Relaxed structures: C

One point defect at a time was put into pure C: C vacancy (site 2 of 2); Li interstitial. The perfect cell has 36 atoms. Its lattice was held, and the atoms relaxed.

A neutral C vacancy (site 2 of 2) in C (R-3m), 36-atom cell, spin-polarized, relaxed in rVV10:
35
Lattice="3.7053 -6.4177 0 -3.7053 -6.4177 0 1.2351 3.5654 -6.8778" pbc="T T T"
C 1.256 -9.282 -5.182
C 0.021 -8.569 -5.181
C 0.021 -7.143 -5.182
C 2.491 -7.143 -5.182
C -1.214 -6.43 -5.182
C 1.256 -6.43 -5.18
C -1.215 -5.004 -5.181
C 1.256 -5.004 -5.183
C 3.726 -5.003 -5.182
C -2.449 -4.291 -5.179
C 0.021 -4.291 -5.179
C 2.491 -4.291 -5.18
C 0.021 -2.864 -5.181
C 2.491 -2.865 -5.182
C -1.214 -2.151 -5.179
C 1.256 -2.152 -5.182
C 1.256 -0.725 -5.185
C 0.021 -0.012 -5.183
C -0.019 -11.381 -1.697
C -1.242 -9.262 -1.698
C -0.069 -8.517 -1.695
C -0.01 -7.128 -1.698
C 2.436 -7.128 -1.697
C -1.262 -6.408 -1.696
C 1.213 -6.398 -1.699
C -1.26 -4.963 -1.698
C 1.213 -4.979 -1.698
C -2.492 -4.32 -1.697
C -0.016 -4.269 -1.698
C 2.442 -4.269 -1.699
C -0.037 -2.845 -1.698
C -1.21 -2.099 -1.697
C 1.213 -2.121 -1.696
C 1.213 -0.7 -1.694
C -0.018 0.01 -1.694

A neutral Li interstitial in C (R-3m), 36-atom cell, relaxed in rVV10:
{"group": "C2/m", "cell": {"a": 12.835, "b": 7.411, "c": 8.936, "beta": 129.67}, "sites": [["C", "4i", 0.0048, 0, 0.7641], ["C", "4i", 0.0585, 0.5, 0.7592], ["C", "4i", 0.1082, 0, 0.2401], ["C", "4i", 0.1629, 0.5, 0.2399], ["C", "4i", 0.1697, 0.5, 0.7592], ["C", "4i", 0.2279, 0, 0.7644], ["C", "8j", 0.0031, 0.3339, 0.7599], ["C", "8j", 0.0605, 0.1672, 0.7641], ["C", "8j", 0.108, 0.3334, 0.2405], ["C", "8j", 0.1635, 0.1666, 0.2406], ["C", "8j", 0.1721, 0.1672, 0.7643], ["C", "8j", 0.2257, 0.3339, 0.7598], ["Li", "2c", 0, 0, 0.5]]}
